Hexagonal NiCoSn2 from first principles

NiCoSn2 was built from FeCoSn2 (P6/mmm; itself made from CoSn by substitution) by replacing Fe by Ni.

How was it computed?
Structure relaxed by PBEsol in the program VASP. Relaxed separately: the machine-learned potential MACE-MPA-0.

Computing times, on virtual CPUs of a shared server
Method | k-points | One run
PBEsol (VASP) | 7×7×4 | 2.3 min on 4 CPUs
MACE-MPA-0 | n/a | under 1 s on 1 CPU
One run is the wall time to compute the 12-atom cell from scratch, at fixed geometry with those k-points, plus any analysis of its bands, orbitals and charges, which differs between methods.

The density of states is a broadened average over interpolated bands, and can be 20% or more from the value at the Fermi level itself. The properties listed below are for a state with no moment on Co or Ni.

Where are the atoms?
The crystal is hexagonal (P6/mmm). Its primitive cell in POSCAR format:
NiCoSn2
1.0
5.2197 0 0
-2.6098 4.5204 0
0 0 8.441
Ni Co Sn
3 3 6
Direct
0 0.5 0.5
0.5 0.5 0.5
0.5 0 0.5
0 0.5 0
0.5 0.5 0
0.5 0 0
0.6667 0.3333 0.2456
0.3333 0.6667 0.2456
0 0 0
0.6667 0.3333 0.7544
0.3333 0.6667 0.7544
0 0 0.5

What does the calculation predict?
Formation energy (eV/atom): PBEsol gives −0.234, MACE-MPA-0 gives −0.168
Volume per atom (Å³): PBEsol gives 16.60, MACE-MPA-0 gives 17.10
Bulk modulus (GPa): MACE-MPA-0 gives 121
Density of states within 0.4 eV of E_F (states/eV per atom): PBEsol gives 0.68

It has no band gap in PBEsol, and the states at the Fermi level are mainly Co d and Ni d.

What is known of its stability?
At 0 K, MACE-MPA-0 finds no imaginary vibration in a supercell of 48 atoms.